Relaxed structures: Zr4Mo4SiGe3

In Zr4Mo4SiGe3, every Mo atom was replaced by V, Ta or Pt. Each began in the structure of Zr4Mo4SiGe3, and the atoms and the lattice relaxed within its symmetry.

Zr4Mo4SiGe3 (Pm), relaxed in r2SCAN+SOC:
{"group": "Pm", "cell": {"a": 7.024, "b": 3.558, "c": 8.312, "beta": 90.26}, "sites": [["Ge", "1a", 0.2483, 0, 0.3615], ["Ge", "1a", 0.7478, 0, 0.1377], ["Ge", "1b", 0.7514, 0.5, 0.639], ["Mo", "1a", 0.3686, 0, 0.0568], ["Mo", "1a", 0.8723, 0, 0.4406], ["Mo", "1b", 0.129, 0.5, 0.5629], ["Mo", "1b", 0.6248, 0.5, 0.9388], ["Si", "1b", 0.2536, 0.5, 0.862], ["Zr", "1a", 0.4496, 0, 0.6707], ["Zr", "1a", 0.9579, 0, 0.8327], ["Zr", "1b", 0.0483, 0.5, 0.1645], ["Zr", "1b", 0.5483, 0.5, 0.3328]]}

Zr4Mo4SiGe3 (Pm), relaxed in HSE06:
{"group": "Pm", "cell": {"a": 7.008, "b": 3.537, "c": 8.282, "beta": 90.24}, "sites": [["Ge", "1a", 0.2486, 0, 0.3619], ["Ge", "1a", 0.748, 0, 0.1374], ["Ge", "1b", 0.7511, 0.5, 0.6386], ["Mo", "1a", 0.3692, 0, 0.0568], ["Mo", "1a", 0.8727, 0, 0.4405], ["Mo", "1b", 0.1285, 0.5, 0.563], ["Mo", "1b", 0.6246, 0.5, 0.9387], ["Si", "1b", 0.2532, 0.5, 0.8624], ["Zr", "1a", 0.4487, 0, 0.6703], ["Zr", "1a", 0.9568, 0, 0.8329], ["Zr", "1b", 0.0493, 0.5, 0.1644], ["Zr", "1b", 0.5493, 0.5, 0.3332]]}

Zr4Mo4SiGe3 (Pm), relaxed in HISS:
{"group": "Pm", "cell": {"a": 6.986, "b": 3.533, "c": 8.257, "beta": 90.23}, "sites": [["Ge", "1a", 0.2485, 0, 0.3625], ["Ge", "1a", 0.7478, 0, 0.1369], ["Ge", "1b", 0.7512, 0.5, 0.638], ["Mo", "1a", 0.3692, 0, 0.057], ["Mo", "1a", 0.8724, 0, 0.4404], ["Mo", "1b", 0.1285, 0.5, 0.5628], ["Mo", "1b", 0.6252, 0.5, 0.9388], ["Si", "1b", 0.2535, 0.5, 0.863], ["Zr", "1a", 0.4486, 0, 0.6702], ["Zr", "1a", 0.9561, 0, 0.8328], ["Zr", "1b", 0.0495, 0.5, 0.1646], ["Zr", "1b", 0.5495, 0.5, 0.3331]]}

Zr4V4SiGe3 (Pm), relaxed in PBEsol:
{"group": "Pm", "cell": {"a": 6.79, "b": 3.547, "c": 8.133, "beta": 90.17}, "sites": [["Ge", "1a", 0.247, 0, 0.3618], ["Ge", "1a", 0.7461, 0, 0.1375], ["Ge", "1b", 0.7533, 0.5, 0.6394], ["Si", "1b", 0.2547, 0.5, 0.8619], ["V", "1a", 0.3762, 0, 0.0527], ["V", "1a", 0.8791, 0, 0.4443], ["V", "1b", 0.1214, 0.5, 0.558], ["V", "1b", 0.617, 0.5, 0.9433], ["Zr", "1a", 0.448, 0, 0.6693], ["Zr", "1a", 0.9548, 0, 0.8337], ["Zr", "1b", 0.0513, 0.5, 0.1642], ["Zr", "1b", 0.5512, 0.5, 0.3339]]}

Zr4V4SiGe3 (Pm), relaxed in r2SCAN+SOC:
{"group": "Pm", "cell": {"a": 6.83, "b": 3.586, "c": 8.196, "beta": 90.16}, "sites": [["Ge", "1a", 0.2468, 0, 0.3617], ["Ge", "1a", 0.7458, 0, 0.1376], ["Ge", "1b", 0.7535, 0.5, 0.6396], ["Si", "1b", 0.255, 0.5, 0.8617], ["V", "1a", 0.3763, 0, 0.0514], ["V", "1a", 0.8793, 0, 0.4454], ["V", "1b", 0.1212, 0.5, 0.557], ["V", "1b", 0.6166, 0.5, 0.9443], ["Zr", "1a", 0.4476, 0, 0.6692], ["Zr", "1a", 0.9548, 0, 0.8339], ["Zr", "1b", 0.0516, 0.5, 0.1638], ["Zr", "1b", 0.5515, 0.5, 0.3342]]}

Zr4V4SiGe3 (Pm), relaxed in HSE06:
{"group": "Pm", "cell": {"a": 6.813, "b": 3.557, "c": 8.192, "beta": 90.16}, "sites": [["Ge", "1a", 0.2475, 0, 0.3616], ["Ge", "1a", 0.7465, 0, 0.1378], ["Ge", "1b", 0.7527, 0.5, 0.6399], ["Si", "1b", 0.2543, 0.5, 0.8616], ["V", "1a", 0.3782, 0, 0.0509], ["V", "1a", 0.881, 0, 0.446], ["V", "1b", 0.1192, 0.5, 0.5563], ["V", "1b", 0.6148, 0.5, 0.9449], ["Zr", "1a", 0.4454, 0, 0.6682], ["Zr", "1a", 0.9523, 0, 0.8348], ["Zr", "1b", 0.0541, 0.5, 0.163], ["Zr", "1b", 0.5539, 0.5, 0.3352]]}

Zr4V4SiGe3 (Pm), relaxed in HISS:
{"group": "Pm", "cell": {"a": 6.799, "b": 3.547, "c": 8.173, "beta": 90.16}, "sites": [["Ge", "1a", 0.248, 0, 0.3618], ["Ge", "1a", 0.7472, 0, 0.1376], ["Ge", "1b", 0.752, 0.5, 0.6397], ["Si", "1b", 0.2538, 0.5, 0.8619], ["V", "1a", 0.3794, 0, 0.0504], ["V", "1a", 0.882, 0, 0.4467], ["V", "1b", 0.1181, 0.5, 0.5555], ["V", "1b", 0.6141, 0.5, 0.9455], ["Zr", "1a", 0.4442, 0, 0.6681], ["Zr", "1a", 0.9506, 0, 0.8347], ["Zr", "1b", 0.0553, 0.5, 0.1631], ["Zr", "1b", 0.5552, 0.5, 0.335]]}

Zr4Ta4SiGe3 (Pm), relaxed in PBEsol:
{"group": "Pm", "cell": {"a": 6.98, "b": 3.627, "c": 8.498, "beta": 90.21}, "sites": [["Ge", "1a", 0.2504, 0, 0.3588], ["Ge", "1a", 0.7494, 0, 0.1407], ["Ge", "1b", 0.7498, 0.5, 0.6416], ["Si", "1b", 0.2518, 0.5, 0.859], ["Ta", "1a", 0.3664, 0, 0.0563], ["Ta", "1a", 0.8696, 0, 0.4411], ["Ta", "1b", 0.1312, 0.5, 0.5613], ["Ta", "1b", 0.6279, 0.5, 0.94], ["Zr", "1a", 0.4507, 0, 0.6693], ["Zr", "1a", 0.9571, 0, 0.8338], ["Zr", "1b", 0.0477, 0.5, 0.1645], ["Zr", "1b", 0.5481, 0.5, 0.3335]]}

Zr4Ta4SiGe3 (Pm), relaxed in r2SCAN+SOC:
{"group": "Pm", "cell": {"a": 7.031, "b": 3.663, "c": 8.541, "beta": 90.2}, "sites": [["Ge", "1a", 0.2487, 0, 0.3587], ["Ge", "1a", 0.7475, 0, 0.1409], ["Ge", "1b", 0.7515, 0.5, 0.6418], ["Si", "1b", 0.2537, 0.5, 0.8588], ["Ta", "1a", 0.3661, 0, 0.0557], ["Ta", "1a", 0.8694, 0, 0.4416], ["Ta", "1b", 0.1312, 0.5, 0.5609], ["Ta", "1b", 0.6279, 0.5, 0.9404], ["Zr", "1a", 0.4522, 0, 0.6695], ["Zr", "1a", 0.959, 0, 0.8337], ["Zr", "1b", 0.0462, 0.5, 0.1645], ["Zr", "1b", 0.5465, 0.5, 0.3336]]}

Zr4Ta4SiGe3 (Pm), relaxed in HSE06:
{"group": "Pm", "cell": {"a": 7.022, "b": 3.654, "c": 8.537, "beta": 90.19}, "sites": [["Ge", "1a", 0.2482, 0, 0.3583], ["Ge", "1a", 0.7468, 0, 0.1414], ["Ge", "1b", 0.7521, 0.5, 0.6422], ["Si", "1b", 0.2542, 0.5, 0.8583], ["Ta", "1a", 0.3661, 0, 0.0555], ["Ta", "1a", 0.8693, 0, 0.4416], ["Ta", "1b", 0.1313, 0.5, 0.5608], ["Ta", "1b", 0.6281, 0.5, 0.9405], ["Zr", "1a", 0.4527, 0, 0.6691], ["Zr", "1a", 0.9592, 0, 0.834], ["Zr", "1b", 0.0457, 0.5, 0.1644], ["Zr", "1b", 0.5462, 0.5, 0.3339]]}

Zr4Ta4SiGe3 (Pm), relaxed in HISS:
{"group": "Pm", "cell": {"a": 7.007, "b": 3.65, "c": 8.511, "beta": 90.17}, "sites": [["Ge", "1a", 0.2469, 0, 0.358], ["Ge", "1a", 0.7455, 0, 0.1418], ["Ge", "1b", 0.7534, 0.5, 0.6424], ["Si", "1b", 0.2556, 0.5, 0.8579], ["Ta", "1a", 0.3659, 0, 0.0553], ["Ta", "1a", 0.869, 0, 0.4419], ["Ta", "1b", 0.1316, 0.5, 0.5604], ["Ta", "1b", 0.6286, 0.5, 0.9408], ["Zr", "1a", 0.4542, 0, 0.669], ["Zr", "1a", 0.9606, 0, 0.834], ["Zr", "1b", 0.0442, 0.5, 0.1646], ["Zr", "1b", 0.5447, 0.5, 0.334]]}

Zr4Pt4SiGe3 (Pm), relaxed in PBEsol:
{"group": "Pm", "cell": {"a": 6.625, "b": 3.94, "c": 7.636, "beta": 90.33}, "sites": [["Ge", "1a", 0.2448, 0, 0.375], ["Ge", "1a", 0.7436, 0, 0.1227], ["Ge", "1b", 0.7559, 0.5, 0.622], ["Pt", "1a", 0.3499, 0, 0.0533], ["Pt", "1a", 0.8589, 0, 0.4384], ["Pt", "1b", 0.1502, 0.5, 0.5734], ["Pt", "1b", 0.6362, 0.5, 0.9357], ["Si", "1b", 0.2594, 0.5, 0.8803], ["Zr", "1a", 0.4718, 0, 0.6811], ["Zr", "1a", 0.974, 0, 0.8206], ["Zr", "1b", 0.0281, 0.5, 0.1809], ["Zr", "1b", 0.5271, 0.5, 0.3167]]}

Zr4Pt4SiGe3 (Pm), relaxed in r2SCAN+SOC:
{"group": "Pm", "cell": {"a": 6.681, "b": 3.965, "c": 7.661, "beta": 90.32}, "sites": [["Ge", "1a", 0.2441, 0, 0.3756], ["Ge", "1a", 0.7432, 0, 0.1218], ["Ge", "1b", 0.7564, 0.5, 0.6209], ["Pt", "1a", 0.3494, 0, 0.0535], ["Pt", "1a", 0.8589, 0, 0.4375], ["Pt", "1b", 0.1509, 0.5, 0.5756], ["Pt", "1b", 0.6359, 0.5, 0.9345], ["Si", "1b", 0.2602, 0.5, 0.8815], ["Zr", "1a", 0.4726, 0, 0.6812], ["Zr", "1a", 0.9755, 0, 0.8206], ["Zr", "1b", 0.027, 0.5, 0.1811], ["Zr", "1b", 0.5259, 0.5, 0.3162]]}

Zr4Pt4SiGe3 (Pm), relaxed in HSE06:
{"group": "Pm", "cell": {"a": 6.673, "b": 3.953, "c": 7.645, "beta": 90.33}, "sites": [["Ge", "1a", 0.2452, 0, 0.3753], ["Ge", "1a", 0.7441, 0, 0.1222], ["Ge", "1b", 0.7552, 0.5, 0.6214], ["Pt", "1a", 0.3503, 0, 0.0534], ["Pt", "1a", 0.8594, 0, 0.438], ["Pt", "1b", 0.1498, 0.5, 0.574], ["Pt", "1b", 0.6358, 0.5, 0.9354], ["Si", "1b", 0.2589, 0.5, 0.881], ["Zr", "1a", 0.4724, 0, 0.6816], ["Zr", "1a", 0.9753, 0, 0.8204], ["Zr", "1b", 0.0273, 0.5, 0.181], ["Zr", "1b", 0.5262, 0.5, 0.3163]]}

Zr4Pt4SiGe3 (Pm), relaxed in HISS:
{"group": "Pm", "cell": {"a": 6.659, "b": 3.941, "c": 7.619, "beta": 90.32}, "sites": [["Ge", "1a", 0.2454, 0, 0.3753], ["Ge", "1a", 0.7442, 0, 0.1222], ["Ge", "1b", 0.755, 0.5, 0.6215], ["Pt", "1a", 0.3507, 0, 0.0538], ["Pt", "1a", 0.8595, 0, 0.4378], ["Pt", "1b", 0.1495, 0.5, 0.5738], ["Pt", "1b", 0.6357, 0.5, 0.9353], ["Si", "1b", 0.2588, 0.5, 0.8809], ["Zr", "1a", 0.4726, 0, 0.6815], ["Zr", "1a", 0.9756, 0, 0.8205], ["Zr", "1b", 0.027, 0.5, 0.1809], ["Zr", "1b", 0.526, 0.5, 0.3165]]}

Zr4Ta4SiGe3 (Pm), held on the lattice of Zr4Mo4SiGe3, relaxed in r2SCAN:
{"group": "Pm", "cell": {"a": 7.025, "b": 3.557, "c": 8.314, "beta": 90.26}, "sites": [["Ge", "1a", 0.2499, 0, 0.3601], ["Ge", "1a", 0.7488, 0, 0.1395], ["Ge", "1b", 0.7504, 0.5, 0.6406], ["Si", "1b", 0.2526, 0.5, 0.86], ["Ta", "1a", 0.3674, 0, 0.0584], ["Ta", "1a", 0.8708, 0, 0.439], ["Ta", "1b", 0.13, 0.5, 0.5633], ["Ta", "1b", 0.6266, 0.5, 0.938], ["Zr", "1a", 0.4518, 0, 0.6687], ["Zr", "1a", 0.9585, 0, 0.8342], ["Zr", "1b", 0.0466, 0.5, 0.1644], ["Zr", "1b", 0.5467, 0.5, 0.3336]]}

Zr4Ta4SiGe3 (Pm), held on the lattice of Zr4Mo4SiGe3, relaxed in PBEsol:
{"group": "Pm", "cell": {"a": 6.981, "b": 3.521, "c": 8.262, "beta": 90.25}, "sites": [["Ge", "1a", 0.2513, 0, 0.3603], ["Ge", "1a", 0.7504, 0, 0.1393], ["Ge", "1b", 0.749, 0.5, 0.6403], ["Si", "1b", 0.251, 0.5, 0.8604], ["Ta", "1a", 0.3677, 0, 0.0593], ["Ta", "1a", 0.8711, 0, 0.4383], ["Ta", "1b", 0.1298, 0.5, 0.564], ["Ta", "1b", 0.6265, 0.5, 0.9374], ["Zr", "1a", 0.4508, 0, 0.6685], ["Zr", "1a", 0.9571, 0, 0.8343], ["Zr", "1b", 0.0477, 0.5, 0.1644], ["Zr", "1b", 0.5478, 0.5, 0.3337]]}

Zr4Ta4SiGe3 (Pm), held on the lattice of Zr4Mo4SiGe3, relaxed in r2SCAN+SOC:
{"group": "Pm", "cell": {"a": 7.024, "b": 3.558, "c": 8.312, "beta": 90.26}, "sites": [["Ge", "1a", 0.2496, 0, 0.3601], ["Ge", "1a", 0.7484, 0, 0.1395], ["Ge", "1b", 0.7508, 0.5, 0.6405], ["Si", "1b", 0.253, 0.5, 0.8601], ["Ta", "1a", 0.3672, 0, 0.0585], ["Ta", "1a", 0.8707, 0, 0.4389], ["Ta", "1b", 0.1301, 0.5, 0.5635], ["Ta", "1b", 0.6268, 0.5, 0.9379], ["Zr", "1a", 0.4522, 0, 0.6688], ["Zr", "1a", 0.9589, 0, 0.8342], ["Zr", "1b", 0.0461, 0.5, 0.1645], ["Zr", "1b", 0.5463, 0.5, 0.3336]]}

Zr4Ta4SiGe3 (Pm), held on the lattice of Zr4Mo4SiGe3, relaxed in HSE06:
{"group": "Pm", "cell": {"a": 7.008, "b": 3.536, "c": 8.281, "beta": 90.24}, "sites": [["Ge", "1a", 0.2494, 0, 0.3599], ["Ge", "1a", 0.7481, 0, 0.1397], ["Ge", "1b", 0.7511, 0.5, 0.6407], ["Si", "1b", 0.2531, 0.5, 0.8598], ["Ta", "1a", 0.3673, 0, 0.0587], ["Ta", "1a", 0.8707, 0, 0.4386], ["Ta", "1b", 0.1301, 0.5, 0.5637], ["Ta", "1b", 0.6267, 0.5, 0.9377], ["Zr", "1a", 0.4524, 0, 0.6684], ["Zr", "1a", 0.9588, 0, 0.8345], ["Zr", "1b", 0.046, 0.5, 0.1644], ["Zr", "1b", 0.5462, 0.5, 0.3339]]}

Zr4Ta4SiGe3 (Pm), held on the lattice of Zr4Mo4SiGe3, relaxed in HISS:
{"group": "Pm", "cell": {"a": 6.987, "b": 3.532, "c": 8.256, "beta": 90.23}, "sites": [["Ge", "1a", 0.2481, 0, 0.3596], ["Ge", "1a", 0.7468, 0, 0.1401], ["Ge", "1b", 0.7524, 0.5, 0.641], ["Si", "1b", 0.2545, 0.5, 0.8594], ["Ta", "1a", 0.367, 0, 0.0584], ["Ta", "1a", 0.8703, 0, 0.4389], ["Ta", "1b", 0.1304, 0.5, 0.5633], ["Ta", "1b", 0.6273, 0.5, 0.9381], ["Zr", "1a", 0.4537, 0, 0.6683], ["Zr", "1a", 0.96, 0, 0.8344], ["Zr", "1b", 0.0446, 0.5, 0.1646], ["Zr", "1b", 0.5449, 0.5, 0.3339]]}
